ZrSi7C3Ge5 (R3m)

ZrSi7C3Ge5 was derived from SnSi7C3Ge5 (R3m; itself made from SiGe by substitution) by replacing Sn by Zr.

How was it computed?
Structure relaxed by r2SCAN in our DFT code. Relaxed separately: PBEsol (our DFT code) and the machine-learned potential PET-MAD-S 1.6.

Computing times, on virtual CPUs of a shared AMD EPYC server
Method | k-points | One run
r2SCAN (our DFT code) | 9×9×9 | 2.8 min on 2 CPUs
r2SCAN (VASP) | 9×9×9 | not given
PBEsol (our DFT code) | 9×9×9 | 3.5 min on 1 CPU
r2SCAN+SOC (our DFT code) | 9×9×9 | 3.9 min on 6 CPUs
HSE06 (our DFT code) | 9×9×9 | 1.9 min on 16 CPUs
PET-MAD-S 1.6 | n/a | under 1 s on 1 CPU
One run is the wall time to compute the 16-atom cell from scratch, at fixed geometry with those k-points, plus any analysis of its bands, orbitals and charges, which differs between methods.

The formation energy's elemental references include diamond-cubic C. The density of states is a broadened average over interpolated bands, and can be 20% or more from the value at the Fermi level itself.

Where are the atoms?
The crystal is trigonal (R3m). Its primitive cell in extended XYZ format, in Å:
16
Lattice="3.1756 -1.8334 0 0 -3.6668 0 -1.0585 1.8334 -24.4057" pbc="T T T"
C 1.059 -1.833 -1.12
C 0 0 -6.903
C 0 0 -15.959
Si 1.059 -1.833 -2.995
Si 2.117 -3.667 -6.344
Si 0 0 -8.806
Si 1.059 -1.833 -12.109
Si 2.117 -3.667 -15.401
Si 0 0 -17.863
Si 1.059 -1.833 -21.19
Ge 2.117 -3.667 -3.969
Ge 1.059 -1.833 -9.74
Ge 2.117 -3.667 -13.023
Ge 1.059 -1.833 -18.819
Ge 2.117 -3.667 -22.174
Zr 0 0 -0.527

What does the calculation predict?
Formation energy (eV/atom): r2SCAN gives 0.218, PBEsol gives 0.245, PET-MAD-S 1.6 gives 0.211
Volume per atom (Å³): r2SCAN gives 17.76, PBEsol gives 17.53, PET-MAD-S 1.6 gives 17.71
Density of states within 0.4 eV of E_F (states/eV per atom): r2SCAN gives 0.15, PBEsol gives 0.20

It has no band gap in r2SCAN. It has none in HSE06 either. The tight-binding model GFN1-xTB has no result, as it failed a test of convergence.

What is known of its stability?
At 0 K, PET-MAD-S 1.6 finds it unstable against strain. In r2SCAN it is unstable against its elements.